Relaxed structures: Ca3Au4Sn

One point defect at a time was put into Ca3Au4Sn: Ca vacancy (8-fold site); Ca vacancy (14-fold site). The perfect cell has 32 atoms. Its lattice was held, and the atoms relaxed.

Ca3Au4Sn (R-3m), relaxed in r2SCAN:
{"group": "R-3m", "cell": {"a": 5.025, "c": 24.779}, "sites": [["Au", "6c", 0, 0, 0.1216], ["Au", "6c", 0, 0, 0.3732], ["Ca", "3a", 0, 0, 0], ["Ca", "6c", 0, 0, 0.2447], ["Sn", "3b", 0, 0, 0.5]]}

Ca3Au4Sn (R-3m), relaxed in PBEsol:
{"group": "R-3m", "cell": {"a": 4.969, "c": 24.493}, "sites": [["Au", "6c", 0, 0, 0.1227], ["Au", "6c", 0, 0, 0.3747], ["Ca", "3a", 0, 0, 0], ["Ca", "6c", 0, 0, 0.2459], ["Sn", "3b", 0, 0, 0.5]]}

A neutral Ca vacancy (8-fold site) in Ca3Au4Sn (R-3m), 32-atom cell, relaxed in r2SCAN:
{"group": "R-3m", "cell": {"a": 10.051, "c": 24.779}, "sites": [["Au", "6c", 0, 0, 0.1314], ["Au", "6c", 0, 0, 0.3795], ["Au", "18h", 0.0092, 0.5046, 0.3722], ["Au", "18h", 0.0096, 0.5048, 0.1224], ["Ca", "6c", 0, 0, 0.248], ["Ca", "9e", 0, 0.5, 0], ["Ca", "18h", 0.0171, 0.5085, 0.7519], ["Sn", "3b", 0, 0, 0.5], ["Sn", "9d", 0, 0.5, 0.5]]}

A neutral Ca vacancy (8-fold site) in Ca3Au4Sn (R-3m), 32-atom cell, relaxed in PBEsol:
{"group": "R-3m", "cell": {"a": 9.938, "c": 24.493}, "sites": [["Au", "6c", 0, 0, 0.1312], ["Au", "6c", 0, 0, 0.3799], ["Au", "18h", 0.0089, 0.5044, 0.1236], ["Au", "18h", 0.0108, 0.5054, 0.3744], ["Ca", "6c", 0, 0, 0.2481], ["Ca", "9e", 0, 0.5, 0], ["Ca", "18h", 0.0165, 0.5082, 0.7506], ["Sn", "3b", 0, 0, 0.5], ["Sn", "9d", 0, 0.5, 0.5]]}

A neutral Ca vacancy (14-fold site) in Ca3Au4Sn (R-3m), 32-atom cell, relaxed in r2SCAN:
{"group": "R3m", "cell": {"a": 10.051, "c": 24.779}, "sites": [["Au", "3a", 0, 0, 0.1149], ["Au", "3a", 0, 0, 0.3591], ["Au", "3a", 0, 0, 0.6028], ["Au", "3a", 0, 0, 0.8563], ["Au", "9b", 0.1716, 0.3432, 0.2156], ["Au", "9b", 0.1774, 0.3549, 0.9682], ["Au", "9b", 0.1793, 0.3587, 0.7125], ["Au", "9b", 0.1852, 0.3705, 0.4583], ["Ca", "3a", 0, 0, 0.2386], ["Ca", "3a", 0, 0, 0.9948], ["Ca", "9b", 0.1737, 0.3473, 0.0918], ["Ca", "9b", 0.1737, 0.3474, 0.5788], ["Ca", "9b", 0.1874, 0.3747, 0.3387], ["Sn", "3a", 0, 0, 0.4913], ["Sn", "9b", 0.0009, 0.5004, 0.4988]]}

A neutral Ca vacancy (14-fold site) in Ca3Au4Sn (R-3m), 32-atom cell, relaxed in PBEsol:
{"group": "R3m", "cell": {"a": 9.938, "c": 24.493}, "sites": [["Au", "3a", 0, 0, 0.1482], ["Au", "3a", 0, 0, 0.399], ["Au", "3a", 0, 0, 0.64], ["Au", "3a", 0, 0, 0.8832], ["Au", "9b", 0.0102, 0.5051, 0.1189], ["Au", "9b", 0.0217, 0.5109, 0.3675], ["Au", "9b", 0.022, 0.511, 0.6181], ["Au", "9b", 0.034, 0.517, 0.875], ["Ca", "3a", 0, 0, 0.0033], ["Ca", "3a", 0, 0, 0.7602], ["Ca", "9b", 0.0131, 0.5066, 0.243], ["Ca", "9b", 0.016, 0.508, 0.7535], ["Ca", "9b", 0.0414, 0.5207, 0.9951], ["Sn", "3a", 0, 0, 0.511], ["Sn", "9b", 0.0027, 0.5014, 0.4984]]}
